Relaxed structures: TiCrCl6

In a sheet of TiCrCl6, every Ti atom was replaced by Co or Ru. Each began in the structure of TiCrCl6, and the atoms and the in-plane lattice relaxed within its symmetry.

A sheet of CoCrCl6, spin-polarized, relaxed in PBEsol (VASP):
8
Lattice="5.7973 -0.0033 0 -2.8958 5.0222 0 0 0 15.6868" pbc="T T F"
Cl 4.704 1.739 6.559
Cl 2.057 3.445 6.559
Cl -0.939 4.887 6.559
Cr 3.871 0.009 7.843
Co -1.924 3.359 7.843
Cl 3.04 1.74 9.128
Cl -0.108 3.446 9.128
Cl 2.89 4.885 9.128

A sheet of RuCrCl6, spin-polarized, relaxed in PBEsol (VASP):
8
Lattice="5.9094 -0.0033 0 -2.9518 5.1194 0 0 0 15.7268" pbc="T T F"
Cl 4.818 1.707 6.535
Cl 2.029 3.524 6.535
Cl -0.913 5.035 6.535
Cr 3.946 0.009 7.863
Ru -1.961 3.424 7.863
Cl 3.076 1.708 9.192
Cl -0.042 3.525 9.192
Cl 2.901 5.032 9.192

A sheet of CoCrCl6, held on the lattice of TiCrCl6, spin-polarized, relaxed in PBEsol (VASP):
8
Lattice="6.0876 -0.0034 0 -3.0408 5.2737 0 0 0 15.7362" pbc="T T F"
Cl 4.869 1.829 6.622
Cl 2.199 3.677 6.622
Cl -0.954 5.069 6.622
Cr 4.065 0.009 7.868
Co -2.021 3.527 7.868
Cl 3.263 1.83 9.114
Cl -0.152 3.678 9.114
Cl 3.002 5.067 9.114
